Relaxed structures: ZrOs

Films of ZrOs with (110) faces were cut to different thicknesses. Each has the bulk's composition, and bare surfaces. The in-plane lattice was held at the bulk's, and all atoms relaxed.

ZrOs (Pm-3m), relaxed in PBE:
{"group": "Pm-3m", "cell": {"a": 3.282}, "sites": [["Os", "1a", 0, 0, 0], ["Zr", "1b", 0.5, 0.5, 0.5]]}

The (110) surface of ZrOs (Pm-3m), 7.0 Å film, relaxed in PBE:
6
Lattice="3.2819 0 0 0 4.6413 0 0 0 17.6413" pbc="T T F"
Zr 1.641 0 6.473
Os 0 2.321 6.642
Os 0 0 8.821
Zr 1.641 2.321 8.821
Os 0 2.321 10.999
Zr 1.641 0 11.168

The (110) surface of ZrOs (Pm-3m), 9.3 Å film, relaxed in PBE:
8
Lattice="3.2819 0 0 0 4.6413 0 0 0 19.962" pbc="T T F"
Zr 1.641 0 6.479
Os 0 2.321 6.667
Os 0 0 8.81
Zr 1.641 2.321 8.801
Zr 1.641 0 11.161
Os 0 2.321 11.152
Os 0 0 13.295
Zr 1.641 2.321 13.483

The (110) surface of ZrOs (Pm-3m), 11.6 Å film, relaxed in PBE:
10
Lattice="3.2819 0 0 0 4.6413 0 0 0 22.2826" pbc="T T F"
Zr 1.641 0 6.46
Os 0 2.321 6.675
Os 0 0 8.825
Zr 1.641 2.321 8.802
Zr 1.641 0 11.141
Os 0 2.321 11.141
Os 0 0 13.458
Zr 1.641 2.321 13.48
Os 0 2.321 15.608
Zr 1.641 0 15.823

The (110) surface of ZrOs (Pm-3m), 13.9 Å film, relaxed in PBE:
12
Lattice="3.2819 0 0 0 4.6413 0 0 0 24.6033" pbc="T T F"
Zr 1.641 0 6.451
Os 0 2.321 6.689
Os 0 0 8.824
Zr 1.641 2.321 8.799
Zr 1.641 0 11.134
Os 0 2.321 11.166
Os 0 0 13.437
Zr 1.641 2.321 13.469
Zr 1.641 0 15.805
Os 0 2.321 15.779
Os 0 0 17.914
Zr 1.641 2.321 18.152
